Relaxed structures: Ru3Rh3Co

The amount of Cu in Ru3Rh3Co was varied, by putting it in place of one Ru atom (site 3 of 3) in cells of 28 and 14 atoms. In each cell the atoms and the lattice relaxed.

Ru3Rh3Co (R3m), spin-polarized, relaxed in PBEsol:
{"group": "R3m", "cell": {"a": 2.652, "c": 45.147}, "sites": [["Co", "3a", 0, 0, 0.7143], ["Rh", "3a", 0, 0, 0.0018], ["Rh", "3a", 0, 0, 0.1423], ["Rh", "3a", 0, 0, 0.4261], ["Ru", "3a", 0, 0, 0.2864], ["Ru", "3a", 0, 0, 0.572], ["Ru", "3a", 0, 0, 0.8571]]}

Cu substituting for Ru (site 3 of 3) in Ru3Rh3Co (R3m), 8.33% Cu, spin-polarized, relaxed in PBEsol:
{"group": "R3m", "cell": {"a": 5.3, "c": 45.053}, "sites": [["Co", "3a", 0, 0, 0.2857], ["Co", "9b", 0.004, 0.502, 0.2855], ["Cu", "3a", 0, 0, 0.1429], ["Rh", "3a", 0, 0, 0.5732], ["Rh", "3a", 0, 0, 0.8575], ["Rh", "3a", 0, 0, 0.9981], ["Rh", "9b", 0.0004, 0.5002, 0.8578], ["Rh", "9b", 0.1667, 0.3333, 0.9075], ["Rh", "9b", 0.1667, 0.3334, 0.3315], ["Ru", "3a", 0, 0, 0.4285], ["Ru", "3a", 0, 0, 0.7149], ["Ru", "9b", 0.0015, 0.5007, 0.7134], ["Ru", "9b", 0.0041, 0.5021, 0.4278], ["Ru", "9b", 0.167, 0.3341, 0.4762]]}

Cu substituting for Ru (site 3 of 3) in Ru3Rh3Co (R3m), 8.33% Cu, spin-polarized, relaxed in r2SCAN (doubtful):
{"group": "R3m", "cell": {"a": 5.333, "c": 45.418}, "sites": [["Co", "3a", 0, 0, 0.7142], ["Co", "9b", 0.1687, 0.3374, 0.0477], ["Cu", "3a", 0, 0, 0.8575], ["Rh", "3a", 0, 0, 0.0016], ["Rh", "3a", 0, 0, 0.1429], ["Rh", "3a", 0, 0, 0.4268], ["Rh", "9b", 0.0002, 0.5001, 0.0015], ["Rh", "9b", 0.0004, 0.5002, 0.426], ["Rh", "9b", 0.167, 0.334, 0.476], ["Ru", "3a", 0, 0, 0.2847], ["Ru", "3a", 0, 0, 0.5714], ["Ru", "9b", 0.001, 0.5005, 0.8572], ["Ru", "9b", 0.1675, 0.3349, 0.6196], ["Ru", "9b", 0.1696, 0.3392, 0.9057]]}

Cu substituting for Ru (site 3 of 3) in Ru3Rh3Co (R3m), 16.7% Cu, spin-polarized, relaxed in PBEsol:
14
Lattice="-2.6509 0 0 1.3254 -2.2957 0 1.3254 -0.7652 29.901" pbc="T T T"
Rh 1.325 -2.296 0.122
Co 0 -1.53 2.187
Rh -1.325 -0.765 4.219
Rh 1.325 -2.296 6.418
Cu 0 -1.53 8.53
Ru -1.325 -0.765 10.683
Ru 1.325 -2.296 12.769
Rh 0 -1.53 14.985
Co -1.325 -0.765 17.055
Rh 1.325 -2.296 19.085
Rh 0 -1.53 21.321
Ru -1.325 -0.765 23.495
Ru 1.325 -2.296 25.665
Ru 0 -1.53 27.822

Cu substituting for Ru (site 3 of 3) in Ru3Rh3Co (R3m), 16.7% Cu, spin-polarized, relaxed in r2SCAN (doubtful):
14
Lattice="-2.6662 0 0 1.3331 -2.309 0 1.3331 -0.7697 30.1262" pbc="T T T"
Rh 1.333 -2.309 0.11
Co 0 -1.539 2.202
Rh -1.333 -0.77 4.254
Rh 1.333 -2.309 6.485
Cu 0 -1.539 8.599
Ru -1.333 -0.77 10.766
Ru 1.333 -2.309 12.846
Rh 0 -1.539 15.089
Co -1.333 -0.77 17.18
Rh 1.333 -2.309 19.232
Rh 0 -1.539 21.503
Ru -1.333 -0.77 23.678
Ru 1.333 -2.309 25.86
Ru 0 -1.539 28.016
